Relaxed structures: Ti3WC2

In Ti3WC2, one C atom in 8 (next to 4 Ti and 2 W) was replaced by B or N. All runs used one cell of 24 atoms, in which the atoms and the lattice relaxed.

Ti3WC2 (Ima2), relaxed in r2SCAN:
{"group": "Ima2", "cell": {"a": 6.093, "b": 8.282, "c": 6.076}, "sites": [["C", "4a", 0, 0, 0.2496], ["C", "4b", 0.25, 0.2494, 0.5001], ["Ti", "4b", 0.25, 0.0017, 0.4898], ["Ti", "8c", 0.0071, 0.2447, 0.7515], ["W", "4b", 0.25, 0.5006, 0.5076]]}

B substituting for C (next to 4 Ti and 2 W) in Ti3WC2 (Ima2), 1 in 8, relaxed in r2SCAN:
24
Lattice="0 0 -6.0322 6.0622 0.0115 0 -0.0158 -8.4692 0" pbc="T T T"
W 1.497 -8.441 -6
C 1.49 -6.357 -6.03
C 4.556 -2.101 -6.03
W 4.55 -0.017 -6
Ti 0.005 -6.353 -4.516
Ti 2.987 -6.326 -4.523
Ti 3.059 -2.132 -4.523
Ti 6.041 -2.105 -4.516
C 0 0 -4.525
C 3.031 0.006 -4.528
Ti 1.499 -8.418 -3.063
Ti 4.548 -0.039 -3.063
C 1.497 -6.355 -3.019
W 1.486 -4.274 -3
W 4.561 -4.184 -3
C 4.549 -2.103 -3.019
Ti 0.007 -6.367 -1.499
Ti 2.987 -6.424 -1.498
C -0.008 -4.235 -1.524
B 3.023 -4.229 -1.511
Ti 6.039 -2.091 -1.499
Ti 3.059 -2.034 -1.498
Ti 1.468 -4.287 -0.018
Ti 4.578 -4.17 -0.018

B substituting for C (next to 4 Ti and 2 W) in Ti3WC2 (Ima2), 1 in 8, relaxed in PBE:
24
Lattice="0 0 -6.0483 6.0753 0.0108 0 -0.0149 -8.4984 0" pbc="T T T"
W 1.501 -8.468 -6.015
W 4.56 -0.02 -6.015
Ti 0.006 -6.376 -4.528
Ti 2.995 -6.35 -4.535
Ti 3.066 -2.138 -4.535
Ti 6.054 -2.111 -4.528
C 0 0 -4.538
C 3.038 0.005 -4.541
Ti 1.503 -8.448 -3.071
Ti 4.558 -0.039 -3.071
C 1.502 -6.376 -3.027
W 1.489 -4.29 -3.008
W 4.572 -4.198 -3.008
C 4.558 -2.111 -3.027
Ti 0.009 -6.386 -1.504
Ti 2.996 -6.445 -1.502
C -0.007 -4.249 -1.528
B 3.03 -4.244 -1.513
Ti 6.052 -2.101 -1.504
Ti 3.065 -2.043 -1.502
C 1.495 -6.38 0
Ti 1.471 -4.302 -0.016
Ti 4.59 -4.186 -0.016
C 4.565 -2.108 0

N substituting for C (next to 4 Ti and 2 W) in Ti3WC2 (Ima2), 1 in 8, relaxed in r2SCAN:
24
Lattice="0 0 -6.2251 6.2072 -0.0087 0 0.0133 -7.8736 0" pbc="T T T"
W 4.665 -7.809 -6.116
W 1.555 -0.073 -6.116
Ti 0.112 -5.775 -4.657
Ti 3.031 -5.784 -4.66
Ti 3.189 -2.098 -4.66
Ti 6.109 -2.107 -4.657
C 0 0 -4.679
C 3.104 -0.004 -4.676
Ti 4.669 -7.808 -3.231
Ti 1.551 -0.074 -3.231
C 1.57 -5.912 -3.109
C 4.651 -1.971 -3.109
W 4.667 -4.038 -3.009
W 1.554 -3.844 -3.009
Ti 0.106 -6.02 -1.55
Ti 3.026 -5.985 -1.558
Ti 3.195 -1.897 -1.558
Ti 6.114 -1.862 -1.55
C 0.007 -3.937 -1.549
N 3.11 -3.941 -1.544
Ti 4.649 -4.019 -0.119
Ti 1.571 -3.863 -0.119
C 1.574 -5.892 -0.007
C 4.646 -1.991 -0.007

N substituting for C (next to 4 Ti and 2 W) in Ti3WC2 (Ima2), 1 in 8, relaxed in PBE:
24
Lattice="0 0 -6.1642 6.1727 -0.0091 0 0.0134 -8.0736 0" pbc="T T T"
W 4.639 -8.043 -6.085
W 1.547 -0.04 -6.085
Ti 0.091 -5.961 -4.612
Ti 3.037 -5.971 -4.614
Ti 3.15 -2.112 -4.614
Ti 6.096 -2.122 -4.612
C 0 0 -4.631
C 3.086 -0.005 -4.628
Ti 4.642 -8.048 -3.173
Ti 1.544 -0.034 -3.173
C 1.561 -6.061 -3.079
C 4.625 -2.022 -3.079
W 4.64 -4.103 -3.008
W 1.546 -3.98 -3.008
Ti 0.084 -6.136 -1.534
Ti 3.032 -6.102 -1.54
C 0.007 -4.037 -1.534
N 3.093 -4.041 -1.528
Ti 3.154 -1.981 -1.54
Ti 6.102 -1.947 -1.534
Ti 4.626 -4.08 -0.092
Ti 1.56 -4.003 -0.092
C 1.564 -6.043 -0.005
C 4.622 -2.039 -0.005
